Relaxed structures: VCoNiSi3

The amount of Ru in VCoNiSi3 was varied, by putting it in place of one Co atom in cells of 42 and 24 atoms. In each cell the atoms and the lattice relaxed.

Ru substituting for Co in VCoNiSi3 (R3m), 14.3% Ru, relaxed in PBEsol (VASP):
{"group": "R3", "cell": {"a": 10.035, "c": 18.899}, "sites": [["Co", "9b", 0.0454, 0.8101, 0.453], ["Co", "9b", 0.1435, 0.4314, 0.7869], ["Ni", "3a", 0, 0, 0.2857], ["Ni", "9b", 0.0474, 0.808, 0.9531], ["Ni", "9b", 0.1405, 0.4267, 0.2837], ["Ru", "3a", 0, 0, 0.7857], ["Si", "3a", 0, 0, 0.1605], ["Si", "3a", 0, 0, 0.4119], ["Si", "3a", 0, 0, 0.6574], ["Si", "9b", 0.0466, 0.809, 0.0787], ["Si", "9b", 0.0481, 0.81, 0.3289], ["Si", "9b", 0.0491, 0.8038, 0.8283], ["Si", "9b", 0.136, 0.4201, 0.41], ["Si", "9b", 0.1419, 0.4285, 0.1598], ["Si", "9b", 0.1428, 0.4287, 0.6624], ["V", "3a", 0, 0, 0.9118], ["V", "9b", 0.0467, 0.8091, 0.5751], ["V", "9b", 0.144, 0.4296, 0.909]]}

Ru substituting for Co in VCoNiSi3 (R3m), 25% Ru, relaxed in PBEsol (VASP):
{"group": "R3m", "cell": {"a": 7.603, "c": 19.011}, "sites": [["Co", "9b", 0.0001, 0.5, 0.9991], ["Ni", "3a", 0, 0, 0.5005], ["Ni", "9b", 0.0005, 0.5003, 0.5004], ["Ru", "3a", 0, 0, 0.9996], ["Si", "3a", 0, 0, 0.1275], ["Si", "3a", 0, 0, 0.3739], ["Si", "3a", 0, 0, 0.6255], ["Si", "9b", 0.0008, 0.5004, 0.1234], ["Si", "9b", 0.0099, 0.505, 0.3758], ["Si", "9b", 0.171, 0.342, 0.9571], ["V", "3a", 0, 0, 0.8743], ["V", "9b", 0.1669, 0.3337, 0.2103]]}
